Relaxed structures: Fe3Al

In Fe3Al, one Fe atom in 24 (next to 8 Fe) was replaced by Cr, Zn or Au. All runs used one cell of 32 atoms, in which the atoms and the lattice relaxed.

Fe3Al (Fm-3m), spin-polarized, relaxed in r2SCAN+rVV10:
{"group": "Fm-3m", "cell": {"a": 5.767}, "sites": [["Al", "4b", 0, 0, 0.5], ["Fe", "4a", 0, 0, 0], ["Fe", "8c", 0.25, 0.25, 0.25]]}

Cr substituting for Fe (next to 8 Fe) in Fe3Al (Fm-3m), 1 in 24, spin-polarized, relaxed in r2SCAN (doubtful):
{"group": "Fm-3m", "cell": {"a": 11.572}, "sites": [["Al", "8c", 0.25, 0.25, 0.25], ["Al", "24e", 0, 0, 0.2509], ["Cr", "4a", 0, 0, 0], ["Fe", "4b", 0, 0, 0.5], ["Fe", "24d", 0, 0.25, 0.25], ["Fe", "32f", 0.125, 0.125, 0.375], ["Fe", "32f", 0.1252, 0.1252, 0.1252]]}

Cr substituting for Fe (next to 8 Fe) in Fe3Al (Fm-3m), 1 in 24, spin-polarized, relaxed in PBEsol (doubtful):
{"group": "Fm-3m", "cell": {"a": 11.296}, "sites": [["Al", "8c", 0.25, 0.25, 0.25], ["Al", "24e", 0, 0, 0.2517], ["Cr", "4a", 0, 0, 0], ["Fe", "4b", 0, 0, 0.5], ["Fe", "24d", 0, 0.25, 0.25], ["Fe", "32f", 0.1236, 0.1236, 0.1236], ["Fe", "32f", 0.1253, 0.1253, 0.3747]]}

Zn substituting for Fe (next to 8 Fe) in Fe3Al (Fm-3m), 1 in 24, spin-polarized, relaxed in r2SCAN:
{"group": "Fm-3m", "cell": {"a": 11.588}, "sites": [["Al", "8c", 0.25, 0.25, 0.25], ["Al", "24e", 0, 0, 0.2543], ["Fe", "4b", 0, 0, 0.5], ["Fe", "24d", 0, 0.25, 0.25], ["Fe", "32f", 0.1241, 0.1241, 0.1241], ["Fe", "32f", 0.1257, 0.1257, 0.3743], ["Zn", "4a", 0, 0, 0]]}

Zn substituting for Fe (next to 8 Fe) in Fe3Al (Fm-3m), 1 in 24, spin-polarized, relaxed in PBEsol:
{"group": "Fm-3m", "cell": {"a": 11.342}, "sites": [["Al", "8c", 0.25, 0.25, 0.25], ["Al", "24e", 0, 0, 0.2531], ["Fe", "4b", 0, 0, 0.5], ["Fe", "24d", 0, 0.25, 0.25], ["Fe", "32f", 0.1247, 0.1247, 0.1247], ["Fe", "32f", 0.1255, 0.1255, 0.3745], ["Zn", "4a", 0, 0, 0]]}

Au substituting for Fe (next to 8 Fe) in Fe3Al (Fm-3m), 1 in 24, spin-polarized, relaxed in r2SCAN:
{"group": "Fm-3m", "cell": {"a": 11.647}, "sites": [["Al", "8c", 0.25, 0.25, 0.25], ["Al", "24e", 0, 0, 0.2507], ["Au", "4a", 0, 0, 0], ["Fe", "4b", 0, 0, 0.5], ["Fe", "24d", 0, 0.25, 0.25], ["Fe", "32f", 0.1249, 0.1249, 0.3751], ["Fe", "32f", 0.128, 0.128, 0.128]]}

Au substituting for Fe (next to 8 Fe) in Fe3Al (Fm-3m), 1 in 24, spin-polarized, relaxed in PBEsol:
{"group": "Fm-3m", "cell": {"a": 11.399}, "sites": [["Al", "8c", 0.25, 0.25, 0.25], ["Al", "24e", 0, 0, 0.2519], ["Au", "4a", 0, 0, 0], ["Fe", "4b", 0, 0, 0.5], ["Fe", "24d", 0, 0.25, 0.25], ["Fe", "32f", 0.1254, 0.1254, 0.3746], ["Fe", "32f", 0.1283, 0.1283, 0.1283]]}

Au substituting for Fe (next to 8 Fe) in Fe3Al (Fm-3m), 1 in 24, spin-polarized, relaxed in r2SCAN+rVV10:
{"group": "Fm-3m", "cell": {"a": 11.612}, "sites": [["Al", "8c", 0.25, 0.25, 0.25], ["Al", "24e", 0, 0, 0.2507], ["Au", "4a", 0, 0, 0], ["Fe", "4b", 0, 0, 0.5], ["Fe", "24d", 0, 0.25, 0.25], ["Fe", "32f", 0.1249, 0.1249, 0.3751], ["Fe", "32f", 0.128, 0.128, 0.128]]}
